Relaxed structures: RhCo7

In RhCo7, one Co atom in 21 (site 1 of 3) was replaced by Al or Ir. All runs used one cell of 24 atoms, in which the atoms and the lattice relaxed.

RhCo7 (P-6m2), spin-polarized, relaxed in PBEsol:
{"group": "P-6m2", "cell": {"a": 5.002, "c": 4.019}, "sites": [["Co", "1a", 0, 0, 0], ["Co", "3j", 0.5045, 0.0089, 0], ["Co", "3k", 0.3338, 0.1669, 0.5], ["Rh", "1d", "1/3", "2/3", 0.5]]}

RhCo7 (P-6m2), spin-polarized, relaxed in HSE06 (doubtful):
{"group": "P-6m2", "cell": {"a": 5.135, "c": 4.227}, "sites": [["Co", "1a", 0, 0, 0], ["Co", "3j", 0.5061, 0.0122, 0], ["Co", "3k", 0.3311, 0.1656, 0.5], ["Rh", "1d", "1/3", "2/3", 0.5]]}

Al substituting for Co (site 1 of 3) in RhCo7 (P-6m2), 1 in 21, spin-polarized, relaxed in PBEsol:
{"group": "R32", "cell": {"a": 8.668, "c": 12.118}, "sites": [["Al", "3a", 0, 0, 0], ["Co", "6c", 0, 0, 0.3336], ["Co", "9d", 0, 0.5045, 0], ["Co", "9e", 0, 0.8334, 0.5], ["Co", "18f", 0.0002, 0.8318, 0.1704], ["Co", "18f", 0.0035, 0.506, 0.3325], ["Rh", "9e", 0, 0.334, 0.5]]}

Al substituting for Co (site 1 of 3) in RhCo7 (P-6m2), 1 in 21, spin-polarized, relaxed in HSE06 (doubtful):
{"group": "R32", "cell": {"a": 8.982, "c": 12.84}, "sites": [["Al", "3a", 0, 0, 0], ["Co", "6c", 0, 0, 0.3319], ["Co", "9d", 0, 0.5299, 0], ["Co", "9e", 0, 0.8373, 0.5], ["Co", "18f", 0.004, 0.4891, 0.3385], ["Co", "18f", 0.0044, 0.8317, 0.839], ["Rh", "9e", 0, 0.3236, 0.5]]}

Ir substituting for Co (site 1 of 3) in RhCo7 (P-6m2), 1 in 21, spin-polarized, relaxed in PBEsol:
{"group": "R32", "cell": {"a": 8.706, "c": 12.102}, "sites": [["Co", "6c", 0, 0, 0.3334], ["Co", "9d", 0, 0.5035, 0], ["Co", "9e", 0, 0.8338, 0.5], ["Co", "18f", 0.0003, 0.8305, 0.1686], ["Co", "18f", 0.0048, 0.5074, 0.3329], ["Ir", "3a", 0, 0, 0], ["Rh", "9e", 0, 0.3334, 0.5]]}
